Crystal record: CdMn2SnO6 (R3)

This crystal was derived from CoMn2SnO6 (R3; itself made from MnNiO3 by substitution) by replacing Co by Cd.

How was it computed?
PBE: plane-wave DFT (GPAW), gave the structure
MACE-MPA-0: machine-learned potential, relaxed for itself

Computing times, on virtual CPUs of a shared server
Method | k-points | One run
PBE (GPAW) | 7×7×7 | 6.3 min on 8 CPUs
MACE-MPA-0 | n/a | under 1 s on 1 CPU
One run is the wall time to compute the 10-atom cell from scratch, at fixed geometry with those k-points, plus any analysis of its bands, orbitals and charges, which differs between methods.

PBE often misses the gap of magnetic compounds like this one. The formation energy's elemental references include antiferromagnetic fcc Mn. Bulk CdMn2SnO6 was computed with parallel spins. At its relaxed geometry under PBE, one antiparallel start ends about 65 meV per magnetic atom higher, and no other order was tried.

Where are the atoms?
The crystal is trigonal (R3). Its primitive cell in extended XYZ format, in Å:
10
Lattice="2.6853 1.5503 4.742 -2.6853 1.5503 4.742 0 -3.1007 4.742" pbc="T T T"
O 0.951 -1.583 6.035
O -1.847 -0.032 6.035
O 0.895 1.615 6.035
O -1.191 1.735 8.257
O -0.907 -1.898 8.257
O 2.098 0.164 8.257
Mn 0 0 12.055
Mn 0 0 2.183
Cd 0 0 8.92
Sn 0 0 5.096

Mn has 6 O at 2.00 to 2.15 Å; Cd has 6 O at 2.21 to 2.54 Å; Sn has 6 O at 2.07 to 2.18 Å.

What is known of its stability?
At 0 K, MACE-MPA-0 finds no imaginary vibration in a supercell of 80 atoms.

What does the calculation predict?
Method | Formation energy (eV/atom) | Spin moment per atom (μB) | Volume per atom (Å³) | Bulk modulus (GPa)
PBE | −1.417 | 0.80 | 11.84 | n/a
MACE-MPA-0 | n/a | n/a | 12.02 | 158

It has no band gap in PBE.